Relaxed structures: Mg6Ir2Rh

In Mg6Ir2Rh, every Rh atom was replaced by Cu or Au. Each began in the structure of Mg6Ir2Rh, and the atoms and the lattice relaxed within its symmetry.

Mg6Ir2Rh (P-3m1), relaxed in LDA (VASP):
{"group": "P-3m1", "cell": {"a": 4.439, "c": 8.322}, "sites": [["Ir", "2d", "1/3", "2/3", 0.7571], ["Mg", "2c", 0, 0, 0.2981], ["Mg", "2d", "1/3", "2/3", 0.0905], ["Mg", "2d", "1/3", "2/3", 0.4316], ["Rh", "1a", 0, 0, 0]]}

Mg6Ir2Rh (P-3m1), relaxed in SCAN (VASP):
{"group": "P-3m1", "cell": {"a": 4.461, "c": 8.34}, "sites": [["Ir", "2d", "1/3", "2/3", 0.758], ["Mg", "2c", 0, 0, 0.2971], ["Mg", "2d", "1/3", "2/3", 0.0899], ["Mg", "2d", "1/3", "2/3", 0.4316], ["Rh", "1a", 0, 0, 0]]}

Mg6Ir2Rh (P-3m1), relaxed in SCAN+rVV10 (VASP):
{"group": "P-3m1", "cell": {"a": 4.453, "c": 8.325}, "sites": [["Ir", "2d", "1/3", "2/3", 0.7583], ["Mg", "2c", 0, 0, 0.2975], ["Mg", "2d", "1/3", "2/3", 0.0901], ["Mg", "2d", "1/3", "2/3", 0.4316], ["Rh", "1a", 0, 0, 0]]}

Mg6Ir2Rh (P-3m1), relaxed in HSEsol (our DFT code):
{"group": "P-3m1", "cell": {"a": 4.452, "c": 8.372}, "sites": [["Ir", "2d", "1/3", "2/3", 0.7578], ["Mg", "2c", 0, 0, 0.2963], ["Mg", "2d", "1/3", "2/3", 0.0904], ["Mg", "2d", "1/3", "2/3", 0.4318], ["Rh", "1a", 0, 0, 0]]}

Mg6Ir2Rh (P-3m1), relaxed in HSE06 (our DFT code):
{"group": "P-3m1", "cell": {"a": 4.482, "c": 8.435}, "sites": [["Ir", "2d", "1/3", "2/3", 0.7568], ["Mg", "2c", 0, 0, 0.2961], ["Mg", "2d", "1/3", "2/3", 0.0903], ["Mg", "2d", "1/3", "2/3", 0.432], ["Rh", "1a", 0, 0, 0]]}

Mg6Ir2Cu (P-3m1), relaxed in PBEsol (our DFT code):
{"group": "P-3m1", "cell": {"a": 4.503, "c": 8.384}, "sites": [["Cu", "1a", 0, 0, 0], ["Ir", "2d", "1/3", "2/3", 0.7604], ["Mg", "2c", 0, 0, 0.2987], ["Mg", "2d", "1/3", "2/3", 0.0918], ["Mg", "2d", "1/3", "2/3", 0.4334]]}

Mg6Ir2Cu (P-3m1), relaxed in SCAN (VASP):
{"group": "P-3m1", "cell": {"a": 4.48, "c": 8.333}, "sites": [["Cu", "1a", 0, 0, 0], ["Ir", "2d", "1/3", "2/3", 0.7606], ["Mg", "2c", 0, 0, 0.2972], ["Mg", "2d", "1/3", "2/3", 0.0911], ["Mg", "2d", "1/3", "2/3", 0.4331]]}

Mg6Ir2Cu (P-3m1), relaxed in HSEsol (our DFT code):
{"group": "P-3m1", "cell": {"a": 4.485, "c": 8.363}, "sites": [["Cu", "1a", 0, 0, 0], ["Ir", "2d", "1/3", "2/3", 0.7599], ["Mg", "2c", 0, 0, 0.2977], ["Mg", "2d", "1/3", "2/3", 0.092], ["Mg", "2d", "1/3", "2/3", 0.4334]]}

Mg6Ir2Cu (P-3m1), relaxed in HSE06 (our DFT code):
{"group": "P-3m1", "cell": {"a": 4.517, "c": 8.426}, "sites": [["Cu", "1a", 0, 0, 0], ["Ir", "2d", "1/3", "2/3", 0.7591], ["Mg", "2c", 0, 0, 0.2979], ["Mg", "2d", "1/3", "2/3", 0.0922], ["Mg", "2d", "1/3", "2/3", 0.4337]]}

Mg6Ir2Cu (P-3m1), relaxed in LDA (SIESTA):
{"group": "P-3m1", "cell": {"a": 4.458, "c": 8.278}, "sites": [["Cu", "1a", 0, 0, 0], ["Ir", "2d", "1/3", "2/3", 0.762], ["Mg", "2c", 0, 0, 0.2999], ["Mg", "2d", "1/3", "2/3", 0.0922], ["Mg", "2d", "1/3", "2/3", 0.4339]]}

Mg6Ir2Au (P-3m1), relaxed in PBEsol (our DFT code):
{"group": "P-3m1", "cell": {"a": 4.539, "c": 8.473}, "sites": [["Au", "1a", 0, 0, 0], ["Ir", "2d", "1/3", "2/3", 0.756], ["Mg", "2c", 0, 0, 0.3064], ["Mg", "2d", "1/3", "2/3", 0.0961], ["Mg", "2d", "1/3", "2/3", 0.435]]}

Mg6Ir2Au (P-3m1), relaxed in LDA (VASP):
{"group": "P-3m1", "cell": {"a": 4.495, "c": 8.391}, "sites": [["Au", "1a", 0, 0, 0], ["Ir", "2d", "1/3", "2/3", 0.756], ["Mg", "2c", 0, 0, 0.3065], ["Mg", "2d", "1/3", "2/3", 0.0959], ["Mg", "2d", "1/3", "2/3", 0.4348]]}

Mg6Ir2Au (P-3m1), relaxed in SCAN (VASP):
{"group": "P-3m1", "cell": {"a": 4.512, "c": 8.426}, "sites": [["Au", "1a", 0, 0, 0], ["Ir", "2d", "1/3", "2/3", 0.7551], ["Mg", "2c", 0, 0, 0.3036], ["Mg", "2d", "1/3", "2/3", 0.0937], ["Mg", "2d", "1/3", "2/3", 0.4342]]}

Mg6Ir2Au (P-3m1), relaxed in SCAN+rVV10 (VASP):
{"group": "P-3m1", "cell": {"a": 4.505, "c": 8.408}, "sites": [["Au", "1a", 0, 0, 0], ["Ir", "2d", "1/3", "2/3", 0.7558], ["Mg", "2c", 0, 0, 0.304], ["Mg", "2d", "1/3", "2/3", 0.0939], ["Mg", "2d", "1/3", "2/3", 0.4343]]}

Mg6Ir2Au (P-3m1), relaxed in HSEsol (our DFT code):
{"group": "P-3m1", "cell": {"a": 4.515, "c": 8.436}, "sites": [["Au", "1a", 0, 0, 0], ["Ir", "2d", "1/3", "2/3", 0.7574], ["Mg", "2c", 0, 0, 0.3054], ["Mg", "2d", "1/3", "2/3", 0.0967], ["Mg", "2d", "1/3", "2/3", 0.4357]]}

Mg6Ir2Au (P-3m1), relaxed in HSE06 (our DFT code):
{"group": "P-3m1", "cell": {"a": 4.547, "c": 8.503}, "sites": [["Au", "1a", 0, 0, 0], ["Ir", "2d", "1/3", "2/3", 0.7559], ["Mg", "2c", 0, 0, 0.3053], ["Mg", "2d", "1/3", "2/3", 0.0967], ["Mg", "2d", "1/3", "2/3", 0.4357]]}
